Crystal record: Pt12PdAu2 (C2/m)

This crystal was built from Pt4Pd (R-3m; itself made from Pt by substitution) by replacing 66.7% of the Pd by Au in an ordered pattern.

Structure relaxed by PBE in the program VASP. Relaxed separately: the machine-learned potential SevenNet-l3i5.

Computing times, on virtual CPUs of a shared server
Method | k-points | One run
PBE (VASP) | 7×7×3 | 3.1 min on 6 CPUs
SevenNet-l3i5 | n/a | 1 s on 1 CPU
One run is the wall time to compute the 15-atom cell from scratch, at fixed geometry with those k-points, plus any analysis of its bands, orbitals and charges, which differs between methods.

The density of states is a broadened average over interpolated bands, and can be 20% or more from the value at the Fermi level itself. The orbitals' densities at the program's own Fermi level add up to more than the PBE density of states. Two such values in three are over 10% too low, and some by half.

The crystal is monoclinic, C2/m (No. 12), with a = 4.862 Å, b = 8.424 Å, c = 11.729 Å, β = 97.9°. Its sites are Au 4g (0, 0.167, 0); Pd 2b (0, 1/2, 0); Pt 4i (0.101, 0, 0.7967), 8j (0.402, 0.166, 0.2034), 8j (0.199, 0.167, 0.5985), 4i (0.300, 0, 0.4014).

At 0 K, SevenNet-l3i5 finds no imaginary vibration in a supercell of 60 atoms. Its PBE energy of mixing from Pt4Pd and Pt4Au in the R-3m structure is −7 meV/atom.

Property | PBE | SevenNet-l3i5
Formation energy (eV/atom) | 0.006 | 0.003
Volume per atom (Å³) | 15.86 | 16.00
Bulk modulus (GPa) | n/a | 228
Density of states within 0.4 eV of E_F (states/eV per atom) | 1.35 | n/a

It has no band gap in PBE, and the states at the Fermi level are mainly Pt d.